Relaxed structures: Sr2MgRhO6

In Sr2MgRhO6, one O atom in 18 was replaced by F, S or Cl. All runs used one cell of 30 atoms, in which the atoms and the lattice relaxed.

Sr2MgRhO6 (R-3), spin-polarized, not the ground state, relaxed in r2SCAN:
{"group": "R-3", "cell": {"a": 5.582, "c": 13.523}, "sites": [["Mg", "3a", 0, 0, 0], ["O", "18f", 0.0113, 0.4663, 0.2479], ["Rh", "3b", 0, 0, 0.5], ["Sr", "6c", 0, 0, 0.2501]]}

S substituting for O in Sr2MgRhO6 (R-3), 1 in 18, spin-polarized, not the ground state, relaxed in r2SCAN:
30
Lattice="2.8121 4.8728 -0.0762 2.8061 -4.8696 -0.0064 0.1993 0.0959 -13.8923" pbc="T T T"
Mg 5.76 0.119 -13.951
O 3.065 -3.003 -12.836
O 4.209 -0.527 -12.773
Sr 2.964 1.753 -12.79
O 1.483 -0.785 -12.601
Rh 2.974 -1.501 -11.632
Sr 2.982 -4.735 -10.551
O 1.639 2.631 -10.636
O 1.743 -2.502 -10.53
O 2.894 0.006 -10.423
Mg 3.035 1.78 -9.361
O 3.193 3.661 -8.514
Sr 2.963 -1.551 -8.375
O 4.476 1.001 -8.071
O 1.619 1.226 -8.041
Rh 0.33 0.142 -7.086
O 1.677 -0.856 -6.107
S 4.477 -1.105 -5.887
Sr 3.047 1.373 -5.848
O 2.978 -3.477 -5.611
Mg 2.625 -1.731 -4.458
O 3.846 2.485 -3.602
O 2.644 0.073 -3.485
Sr 5.609 -0.008 -3.314
O 3.935 -2.514 -3.117
Rh 2.698 1.606 -2.313
O 4.241 0.892 -1.384
O 2.765 3.15 -1.154
Sr 2.741 -1.606 -1.053
O 1.558 0.668 -1.074

Cl substituting for O in Sr2MgRhO6 (R-3), 1 in 18, spin-polarized, not the ground state, relaxed in r2SCAN:
30
Lattice="2.8356 4.8935 -0.0701 2.8032 -4.8749 0.0117 0.1406 0.1136 -13.7876" pbc="T T T"
Mg 5.725 0.146 -13.822
O 3.09 -3.01 -12.701
Sr 2.923 1.78 -12.684
O 4.168 -0.478 -12.642
O 1.439 -0.825 -12.549
Rh 2.929 -1.48 -11.532
Sr 2.917 -4.732 -10.483
O 4.401 -2.159 -10.489
O 1.69 -2.498 -10.434
O 2.766 0.05 -10.331
Mg 3.004 1.81 -9.29
O 3.189 3.708 -8.412
Sr 2.902 -1.51 -8.316
O 4.429 1.003 -7.985
O 1.559 1.29 -7.924
Rh 0.327 0.195 -7.029
O 1.72 -0.755 -6.074
Cl 4.505 -1.181 -5.839
Sr 3.075 1.34 -5.725
O 2.842 -3.51 -5.521
Mg 2.606 -1.732 -4.426
O 2.816 0.061 -3.478
O 3.85 2.569 -3.547
Sr 5.61 0.015 -3.258
O 3.945 -2.584 -3.154
Rh 2.71 1.617 -2.29
O 4.258 0.981 -1.317
O 1.552 0.625 -1.117
O 2.658 3.172 -1.141
Sr 2.766 -1.618 -1.05

Cl substituting for O in Sr2MgRhO6 (R-3), 1 in 18, spin-polarized, not the ground state, relaxed in PBEsol (doubtful):
30
Lattice="2.8223 4.8729 -0.0707 2.7942 -4.8567 0.0204 0.1214 0.127 -13.6972" pbc="T T T"
Mg 5.68 0.161 -13.723
O 3.093 -2.979 -12.615
Sr 2.886 1.791 -12.602
O 1.402 -0.83 -12.473
O 4.122 -0.442 -12.548
Rh 2.895 -1.459 -11.447
Sr 2.888 -4.703 -10.402
O 1.673 -2.488 -10.363
O 4.372 -2.111 -10.397
O 2.705 0.069 -10.259
Mg 2.976 1.813 -9.22
O 3.191 3.693 -8.371
Sr 2.879 -1.495 -8.251
O 4.396 0.986 -7.94
O 1.535 1.306 -7.871
Rh 0.318 0.194 -6.985
O 1.735 -0.738 -6.04
Cl 4.505 -1.195 -5.811
Sr 3.068 1.319 -5.679
O 2.81 -3.505 -5.465
Mg 2.591 -1.72 -4.397
O 2.85 0.066 -3.454
O 3.813 2.589 -3.515
Sr 5.571 0.018 -3.228
O 3.912 -2.6 -3.133
Rh 2.694 1.612 -2.266
O 4.25 1.006 -1.289
O 1.551 0.596 -1.109
O 2.599 3.16 -1.123
Sr 2.759 -1.616 -1.045
